Relaxed structures: TiNbN2

A uniaxial stress strained TiNbN2 along [001]. Positive strain is tensile. The atoms and the rest of the lattice relaxed, so that the only stress is the imposed one.

TiNbN2 (P4/mmm), -0.5% uniaxial strain along [001], relaxed in PBEsol (GPAW):
{"group": "P4/mmm", "cell": {"a": 3.044, "c": 4.274}, "sites": [["N", "1b", 0, 0, 0.5], ["N", "1c", 0.5, 0.5, 0], ["Nb", "1a", 0, 0, 0], ["Ti", "1d", 0.5, 0.5, 0.5]]}

TiNbN2 (P4/mmm), +0.5% uniaxial strain along [001], relaxed in PBEsol (GPAW):
{"group": "P4/mmm", "cell": {"a": 3.039, "c": 4.317}, "sites": [["N", "1b", 0, 0, 0.5], ["N", "1c", 0.5, 0.5, 0], ["Nb", "1a", 0, 0, 0], ["Ti", "1d", 0.5, 0.5, 0.5]]}

TiNbN2 (P4/mmm), +1% uniaxial strain along [001], relaxed in PBEsol (GPAW):
{"group": "P4/mmm", "cell": {"a": 3.037, "c": 4.339}, "sites": [["N", "1b", 0, 0, 0.5], ["N", "1c", 0.5, 0.5, 0], ["Nb", "1a", 0, 0, 0], ["Ti", "1d", 0.5, 0.5, 0.5]]}

TiNbN2 (P4/mmm), +1% uniaxial strain along [001], other dimensions held, relaxed in PBEsol (GPAW):
{"group": "P4/mmm", "cell": {"a": 3.041, "c": 4.339}, "sites": [["N", "1b", 0, 0, 0.5], ["N", "1c", 0.5, 0.5, 0], ["Nb", "1a", 0, 0, 0], ["Ti", "1d", 0.5, 0.5, 0.5]]}
